Relaxed structures: BaPbHfNbO6

In BaPbHfNbO6, every Ba atom was replaced by Ca or Sr. Each began in the structure of BaPbHfNbO6, and the atoms and the lattice relaxed within its symmetry.

CaPbHfNbO6 (P4/nmm), unstable to distortion according to a learned potential, relaxed in PBEsol (VASP):
{"group": "P4/nmm", "origin": 2, "cell": {"a": 5.713, "c": 8.115}, "sites": [["Ca", "2a", 0.25, 0.75, 0], ["Hf", "2c", 0.25, 0.25, 0.2509], ["Nb", "2c", 0.25, 0.25, 0.7593], ["O", "2c", 0.25, 0.25, 0.0005], ["O", "2c", 0.25, 0.25, 0.5078], ["O", "8j", 0.0033, 0.0033, 0.7647], ["Pb", "2b", 0.25, 0.75, 0.5]]}

SrPbHfNbO6 (P4/nmm), unstable to distortion according to a learned potential, relaxed in PBEsol (VASP):
{"group": "P4/nmm", "origin": 2, "cell": {"a": 5.742, "c": 8.147}, "sites": [["Hf", "2c", 0.25, 0.25, 0.2524], ["Nb", "2c", 0.25, 0.25, 0.7555], ["O", "2c", 0.25, 0.25, 0], ["O", "2c", 0.25, 0.25, 0.507], ["O", "8j", 0.0033, 0.0033, 0.7577], ["Pb", "2b", 0.25, 0.75, 0.5], ["Sr", "2a", 0.25, 0.75, 0]]}

SrPbHfNbO6 (P4/nmm), held on the lattice of BaPbHfNbO6, relaxed in r2SCAN (VASP):
{"group": "P4/nmm", "origin": 2, "cell": {"a": 5.812, "c": 8.222}, "sites": [["Hf", "2c", 0.25, 0.25, 0.2513], ["Nb", "2c", 0.25, 0.25, 0.7545], ["O", "2c", 0.25, 0.25, 0.5057], ["O", "2c", 0.25, 0.25, 0.9997], ["O", "8j", 0.0029, 0.0029, 0.7565], ["Pb", "2b", 0.25, 0.75, 0.5], ["Sr", "2a", 0.25, 0.75, 0]]}

SrPbHfNbO6 (P4/nmm), held on the lattice of BaPbHfNbO6, relaxed in PBEsol (VASP):
{"group": "P4/nmm", "origin": 2, "cell": {"a": 5.783, "c": 8.184}, "sites": [["Hf", "2c", 0.25, 0.25, 0.252], ["Nb", "2c", 0.25, 0.25, 0.7552], ["O", "2c", 0.25, 0.25, 0.5068], ["O", "2c", 0.25, 0.25, 0.9998], ["O", "8j", 0.0034, 0.0034, 0.7575], ["Pb", "2b", 0.25, 0.75, 0.5], ["Sr", "2a", 0.25, 0.75, 0]]}
